Relaxed structures: PdNiAs

A uniaxial stress strained PdNiAs along [11-20]. Positive strain is tensile. Indices refer to the conventional cell of the ordered crystal (P-62m). The atoms and the rest of the lattice relaxed, so that the only stress is the imposed one.

PdNiAs (P-62m), relaxed in PBE (VASP):
{"group": "P-62m", "cell": {"a": 6.24, "c": 3.783}, "sites": [["As", "1b", 0, 0, 0.5], ["As", "2c", "1/3", "2/3", 0], ["Ni", "3f", 0, 0.7502, 0], ["Pd", "3g", 0, 0.4087, 0.5]]}

PdNiAs (P-62m), relaxed in AM05 (Quantum ESPRESSO):
{"group": "P-62m", "cell": {"a": 6.133, "c": 3.734}, "sites": [["As", "1b", 0, 0, 0.5], ["As", "2c", "1/3", "2/3", 0], ["Ni", "3f", 0, 0.7519, 0], ["Pd", "3g", 0, 0.4119, 0.5]]}

PdNiAs (P-62m), relaxed in optB88-vdW (CP2K):
{"group": "P-62m", "cell": {"a": 6.281, "c": 3.808}, "sites": [["As", "1b", 0, 0, 0.5], ["As", "2c", "1/3", "2/3", 0], ["Ni", "3f", 0, 0.7505, 0], ["Pd", "3g", 0, 0.4107, 0.5]]}

PdNiAs (P-62m), +1.2% uniaxial strain along [11-20], relaxed in PBE (VASP):
{"group": "Amm2", "cell": {"a": 3.764, "b": 10.76, "c": 6.314}, "sites": [["As", "2b", 0.5, 0, 0.999], ["As", "4d", 0, 0.1663, 0.5007], ["Ni", "2a", 0, 0, 0.2497], ["Ni", "4d", 0, 0.1252, 0.8743], ["Pd", "2b", 0.5, 0, 0.5931], ["Pd", "4e", 0.5, 0.2039, 0.2041]]}

PdNiAs (P-62m), +1.2% uniaxial strain along [11-20], relaxed in optB88-vdW (CP2K):
{"group": "Amm2", "cell": {"a": 3.789, "b": 10.827, "c": 6.356}, "sites": [["As", "2b", 0.5, 0, 0.9989], ["As", "4d", 0, 0.1664, 0.5006], ["Ni", "2a", 0, 0, 0.2492], ["Ni", "4d", 0, 0.125, 0.874], ["Pd", "2b", 0.5, 0, 0.5911], ["Pd", "4e", 0.5, 0.2047, 0.2057]]}

PdNiAs (P-62m), +2.4% uniaxial strain along [11-20], relaxed in PBE (VASP):
{"group": "Amm2", "cell": {"a": 3.744, "b": 10.718, "c": 6.389}, "sites": [["As", "2a", 0, 0, 0.9981], ["As", "4e", 0.5, 0.1661, 0.5013], ["Ni", "2b", 0.5, 0, 0.25], ["Ni", "4e", 0.5, 0.1256, 0.8735], ["Pd", "2a", 0, 0, 0.595], ["Pd", "4d", 0, 0.2035, 0.2036]]}

PdNiAs (P-62m), +2.4% uniaxial strain along [11-20], relaxed in optB88-vdW (CP2K):
{"group": "Amm2", "cell": {"a": 3.77, "b": 10.781, "c": 6.432}, "sites": [["As", "2b", 0.5, 0, 0.998], ["As", "4d", 0, 0.1662, 0.5011], ["Ni", "2a", 0, 0, 0.2492], ["Ni", "4d", 0, 0.1253, 0.8733], ["Pd", "2b", 0.5, 0, 0.5932], ["Pd", "4e", 0.5, 0.2042, 0.2054]]}

PdNiAs (P-62m), +3.6% uniaxial strain along [11-20], relaxed in PBE (VASP):
{"group": "Amm2", "cell": {"a": 3.722, "b": 10.685, "c": 6.464}, "sites": [["As", "2a", 0, 0, 0.9976], ["As", "4e", 0.5, 0.1659, 0.5016], ["Ni", "2b", 0.5, 0, 0.2508], ["Ni", "4e", 0.5, 0.126, 0.8727], ["Pd", "2a", 0, 0, 0.5973], ["Pd", "4d", 0, 0.2031, 0.2028]]}

PdNiAs (P-62m), +3.6% uniaxial strain along [11-20], relaxed in AM05 (Quantum ESPRESSO):
{"group": "Amm2", "cell": {"a": 3.671, "b": 10.508, "c": 6.351}, "sites": [["As", "2b", 0.5, 0, 0.9975], ["As", "4d", 0, 0.1661, 0.5016], ["Ni", "2a", 0, 0, 0.2488], ["Ni", "4d", 0, 0.1252, 0.873], ["Pd", "2b", 0.5, 0, 0.5942], ["Pd", "4e", 0.5, 0.2042, 0.2052]]}

PdNiAs (P-62m), +3.6% uniaxial strain along [11-20], relaxed in optB88-vdW (CP2K):
{"group": "Amm2", "cell": {"a": 3.749, "b": 10.742, "c": 6.507}, "sites": [["As", "2b", 0.5, 0, 0.9973], ["As", "4d", 0, 0.1661, 0.5014], ["Ni", "2a", 0, 0, 0.2497], ["Ni", "4d", 0, 0.1256, 0.8724], ["Pd", "2b", 0.5, 0, 0.595], ["Pd", "4e", 0.5, 0.2038, 0.2052]]}

PdNiAs (P-62m), +3.6% uniaxial strain along [11-20], other dimensions held, relaxed in PBE (VASP):
{"group": "Amm2", "cell": {"a": 3.783, "b": 10.807, "c": 6.464}, "sites": [["As", "2b", 0.5, 0, 0.998], ["As", "4d", 0, 0.1659, 0.5014], ["Ni", "2a", 0, 0, 0.2513], ["Ni", "4d", 0, 0.1261, 0.8732], ["Pd", "2b", 0.5, 0, 0.5978], ["Pd", "4e", 0.5, 0.2025, 0.2018]]}

PdNiAs (P-62m), +3.6% uniaxial strain along [11-20], other dimensions held, relaxed in optB88-vdW (CP2K):
{"group": "Amm2", "cell": {"a": 3.807, "b": 10.879, "c": 6.507}, "sites": [["As", "2b", 0.5, 0, 0.9979], ["As", "4d", 0, 0.1661, 0.5011], ["Ni", "2a", 0, 0, 0.2498], ["Ni", "4d", 0, 0.1256, 0.873], ["Pd", "2b", 0.5, 0, 0.5953], ["Pd", "4e", 0.5, 0.2035, 0.2043]]}
